Crystal record: SrAlGaB2O7 (R3)

SrAlGaB2O7 was derived from SrGa2B2O7 (R32) by replacing 50% of the Ga by Al in an ordered pattern.

We optimised the atoms and lattice with plane-wave r2SCAN in our DFT code, keeping the symmetry. We then ran the hybrid HSE06 (VASP) on the result. For comparison we relaxed it with PBEsol (our DFT code).

Computing times, on virtual CPUs of a shared Intel Xeon server
Method | k-points | One run
r2SCAN (our DFT code) | 6×6×6 | 3.2 min on 1 CPU
PBEsol (our DFT code) | 6×6×6 | 2.1 min on 1 CPU
r2SCAN (our DFT code, second run) | 6×6×6 | 2.1 min on 1 CPU
HSE06 (VASP) | 3×3×3 | not given
HSE06+BSE (VASP) | 5×5×5 | not given
One run is the wall time to compute the 12-atom cell from scratch, at fixed geometry with those k-points, plus any analysis of its bands, orbitals and charges, which differs between methods. The time of a method with +BSE in its name includes its semilocal bands and screening, but not the run whose gap it borrows.

The crystal is trigonal (R3). Its primitive cell in fractional coordinates:
a, b, c = 4.922, 4.922, 8.65 Å; α, β, γ = 106.53°, 106.53°, 60°
B 0.2658 0.2658 0.7975
B 0.7346 0.7346 0.2039
O 0.4978 0.4978 0.4935
O 0.3037 0.9736 0.805
O 0.5277 0.3037 0.805
O 0.9736 0.5277 0.805
O 0.4906 0.0365 0.1965
O 0.0365 0.6694 0.1965
O 0.6694 0.4906 0.1965
Al 0.4295 0.4295 0.2884
Ga 0.569 0.569 0.707
Sr 0.0017 0.0017 0.0052

Sr has 6 O at 2.52 to 2.56 Å; Al has 4 O at 1.68 to 1.77 Å; Ga has 4 O at 1.74 to 1.86 Å.

Band gap (eV): r2SCAN gives 4.94, HSE06 gives 6.11, PBEsol gives 4.34
Formation energy (eV/atom): r2SCAN gives −2.800, PBEsol gives −2.628
Volume per atom (Å³): r2SCAN gives 14.28, PBEsol gives 14.26
Harmonic-mean electron mass (m_e): r2SCAN gives 0.548, PBEsol gives 0.556
Mean electronic permittivity: r2SCAN gives 2.45, PBEsol gives 2.59

In r2SCAN the gap is nearly direct; the valence edge is mainly O p; the conduction edge is mainly Sr s and O s. Excitons were added by the Bethe-Salpeter equation (HSE06+BSE, in VASP), on PBEsol bands moved rigidly to the gap of HSE06. In tests, such excitons' binding energies lay up to 35% above those of published calculations. The ions are held still. In a polar crystal their screening weakens the real binding, at times severalfold if it is well under 1 eV. The equation's k-mesh and limited bands can put its refractive index 5% off, or 10% near the absorption edge. HSE06's gap is often 1 to 3 eV too narrow in a wide-gap crystal, and about 1 eV in a thin film, which puts the excitons too low by as much, and an index up to 15% too high. In HSE06+BSE, the lowest direct exciton's binding energy is 1.35 eV, the lowest bright exciton's energy is 4.78 eV and the mean refractive index at 589 nm is 1.66. The binding energy counts from the smallest direct gap, and that exciton is bright.

At 0 K, r2SCAN finds a vibration that is very soft or unstable.